Relaxed structures: ZnIn2GeO6

In ZnIn2GeO6, every Ge atom was replaced by Si or Hf. Each began in the structure of ZnIn2GeO6, and the atoms and the lattice relaxed within its symmetry.

ZnIn2GeO6 (R3), relaxed in r2SCAN+D3(BJ) (our DFT code):
{"group": "R3", "cell": {"a": 5.26, "c": 13.86}, "sites": [["Ge", "3a", 0, 0, 0.5234], ["In", "3a", 0, 0, 0.2289], ["In", "3a", 0, 0, 0.7365], ["O", "9b", 0.0201, 0.7266, 0.6156], ["O", "9b", 0.0475, 0.3393, 0.123], ["Zn", "3a", 0, 0, 0.0059]]}

ZnIn2GeO6 (R3), relaxed in rMS-RPBEl (VASP):
{"group": "R3", "cell": {"a": 5.335, "c": 14.201}, "sites": [["Ge", "3a", 0, 0, 0.5242], ["In", "3a", 0, 0, 0.2252], ["In", "3a", 0, 0, 0.7353], ["O", "9b", 0.0143, 0.7238, 0.6168], ["O", "9b", 0.0456, 0.3429, 0.1255], ["Zn", "3a", 0, 0, 0.999]]}

ZnIn2SiO6 (R3), relaxed in PBEsol (our DFT code):
{"group": "R3", "cell": {"a": 5.2, "c": 13.624}, "sites": [["In", "3a", 0, 0, 0.2297], ["In", "3a", 0, 0, 0.7405], ["O", "9b", 0.0247, 0.7374, 0.6126], ["O", "9b", 0.0628, 0.3548, 0.1243], ["Si", "3a", 0, 0, 0.5254], ["Zn", "3a", 0, 0, 0.0041]]}

ZnIn2SiO6 (R3), relaxed in rMS-RPBEl (VASP):
{"group": "R3", "cell": {"a": 5.258, "c": 13.912}, "sites": [["In", "3a", 0, 0, 0.2259], ["In", "3a", 0, 0, 0.739], ["O", "9b", 0.0198, 0.7354, 0.6134], ["O", "9b", 0.0613, 0.3588, 0.1267], ["Si", "3a", 0, 0, 0.5264], ["Zn", "3a", 0, 0, 0.9989]]}

ZnIn2HfO6 (R3), relaxed in PBEsol (our DFT code):
{"group": "R3", "cell": {"a": 5.398, "c": 14.404}, "sites": [["Hf", "3a", 0, 0, 0.517], ["In", "3a", 0, 0, 0.2302], ["In", "3a", 0, 0, 0.7296], ["O", "9b", 0.0141, 0.7122, 0.6196], ["O", "9b", 0.0173, 0.3126, 0.1217], ["Zn", "3a", 0, 0, 0.0098]]}

ZnIn2HfO6 (R3), relaxed in r2SCAN+D3(BJ) (our DFT code):
{"group": "R3", "cell": {"a": 5.391, "c": 14.38}, "sites": [["Hf", "3a", 0, 0, 0.483], ["In", "3a", 0, 0, 0.2707], ["In", "3a", 0, 0, 0.7703], ["O", "9b", 0.0372, 0.3542, 0.5449], ["O", "9b", 0.0444, 0.6796, 0.0469], ["Zn", "3a", 0, 0, 0.9903]]}

ZnIn2HfO6 (R3), relaxed in rMS-RPBEl (VASP):
{"group": "R3", "cell": {"a": 5.448, "c": 14.621}, "sites": [["Hf", "3a", 0, 0, 0.482], ["In", "3a", 0, 0, 0.2711], ["In", "3a", 0, 0, 0.7716], ["O", "9b", 0.0351, 0.3496, 0.5439], ["O", "9b", 0.0455, 0.6787, 0.0473], ["Zn", "3a", 0, 0, 0.9912]]}

ZnIn2HfO6 (R3), held on the lattice of ZnIn2GeO6, relaxed in r2SCAN (our DFT code):
{"group": "R3", "cell": {"a": 5.273, "c": 13.936}, "sites": [["Hf", "3a", 0, 0, 0.4844], ["In", "3a", 0, 0, 0.2692], ["In", "3a", 0, 0, 0.7672], ["O", "9b", 0.0428, 0.3594, 0.5466], ["O", "9b", 0.0458, 0.684, 0.047], ["Zn", "3a", 0, 0, 0.9878]]}

ZnIn2HfO6 (R3), held on the lattice of ZnIn2GeO6, relaxed in PBEsol (our DFT code):
{"group": "R3", "cell": {"a": 5.281, "c": 13.92}, "sites": [["Hf", "3a", 0, 0, 0.5154], ["In", "3a", 0, 0, 0.2336], ["In", "3a", 0, 0, 0.7314], ["O", "9b", 0.0176, 0.307, 0.1198], ["O", "9b", 0.0186, 0.7137, 0.6195], ["Zn", "3a", 0, 0, 0.0121]]}

ZnIn2HfO6 (R3), held on the lattice of ZnIn2GeO6, relaxed in rMS-RPBEl (VASP):
{"group": "R3", "cell": {"a": 5.334, "c": 14.199}, "sites": [["Hf", "3a", 0, 0, 0.5169], ["In", "3a", 0, 0, 0.2314], ["In", "3a", 0, 0, 0.7303], ["O", "9b", 0.0163, 0.7134, 0.6193], ["O", "9b", 0.0193, 0.3117, 0.1208], ["Zn", "3a", 0, 0, 0.0117]]}
